Crystal record: CoNi2AgAl4 (P4/mmm)

This crystal was modelled from RuNi2AgAl4 (P4/mmm; itself made from RuNiAl2 by substitution) by replacing Ru by Co.

Structure relaxed by LDA in the program VASP. Relaxed separately: the machine-learned potential PET-OMat-S.

Computing times, on virtual CPUs of a shared server
Method | k-points | One run
LDA (VASP) | 9×9×6 | 1.8 min on 1 CPU
revTPSS (VASP) | 9×9×6 | 5.9 min on 2 CPUs
PET-OMat-S | n/a | under 1 s on 1 CPU
One run is the wall time to compute the 8-atom cell from scratch, at fixed geometry with those k-points, plus any analysis of its bands, orbitals and charges, which differs between methods.

The density of states is a broadened average over interpolated bands, and can be 20% or more from the value at the Fermi level itself. The properties listed below are for a state with no moment on Co or Ni.

The crystal is tetragonal (P4/mmm). Its primitive cell in extended XYZ format, in Å:
8
Lattice="4.0466 0 0 0 4.0466 0 0 0 6.0119" pbc="T T T"
Al 2.023 0 1.628
Al 2.023 0 4.384
Al 0 2.023 4.384
Al 0 2.023 1.628
Ni 0 0 0
Ni 2.023 2.023 3.006
Co 0 0 3.006
Ag 2.023 2.023 0

At 0 K, PET-OMat-S finds no imaginary vibration in a supercell of 64 atoms.

Property | LDA | PET-OMat-S
Formation energy (eV/atom) | −0.496 | −0.438
Volume per atom (Å³) | 12.31 | 13.01
Bulk modulus (GPa) | n/a | 142
Density of states at E_F (states/eV per atom) | 0.49 | n/a

It has no band gap in LDA, and the states at the Fermi level are mainly Co d and Ni d.